Sr2Cu2GaGe3 (Amm2)

This crystal was modelled from SrPdSi2 (Cmcm) by replacing Pd by Cu, then replacing 75% of the Si by Ge in an ordered pattern, then replacing Si by Ga.

How was it computed?
The geometry is from r2SCAN (our DFT code, 500 eV cutoff) under symmetry constraints. Values from PBEsol (our DFT code) and the machine-learned potential PET-OMAD-S follow a separate relaxation.

Computing times, on virtual CPUs of a shared AMD EPYC server
Method | k-points | One run
r2SCAN (our DFT code) | 8×9×4 | 2.9 min on 1 CPU
r2SCAN (VASP) | 8×9×4 | not given
PBEsol (our DFT code) | 8×9×4 | 1.7 min on 1 CPU
OFR2 (VASP) | 8×9×4 | not given
HISS (our DFT code) | 7×7×3 | 1.7 min on 4 CPUs
HSE06 (our DFT code) | 7×7×3 | 95 s on 4 CPUs
PET-OMAD-S | n/a | under 1 s on 1 CPU
One run is the wall time to compute the 8-atom cell from scratch, at fixed geometry with those k-points, plus any analysis of its bands, orbitals and charges, which differs between methods.

The density of states is a broadened average over interpolated bands, and can be 20% or more from the value at the Fermi level itself.

Where are the atoms?
The crystal is orthorhombic (Amm2). Its primitive cell in extended XYZ format, in Å:
8
Lattice="4.4097 0 0 0 0 4.2183 -2.2049 -8.9227 0" pbc="T T T"
Ga 2.205 -0.672 1.055
Ge 0 -8.25 3.164
Ge 0 -4.459 1.055
Ge 2.205 -4.462 3.164
Sr 2.205 -6.984 1.055
Sr 0 -1.941 3.164
Cu 2.205 -3.152 1.055
Cu 0 -5.772 3.164

What does the calculation predict?
Property | Method and value
Formation energy (eV/atom) | r2SCAN gives −0.444, PBEsol gives −0.443, PET-OMAD-S gives −0.443
Volume per atom (Å³) | r2SCAN gives 20.75, PBEsol gives 20.20, PET-OMAD-S gives 20.22
Bulk modulus (GPa) | PBEsol gives 68, PET-OMAD-S gives 60
Density of states at E_F (states/eV per atom) | r2SCAN gives 0.38, PBEsol gives 0.40
Shear modulus (GPa) | PBEsol gives 39, PET-OMAD-S gives 33
Debye temperature from elasticity (K) | PBEsol gives 310, PET-OMAD-S gives 286
Highest phonon at Γ (cm⁻¹) | PBEsol gives 228, PET-OMAD-S gives 219

It has no band gap in r2SCAN. It has none in HISS or HSE06 either.

What is known of its stability?
At 0 K, PBEsol finds no imaginary vibration at the zone centre.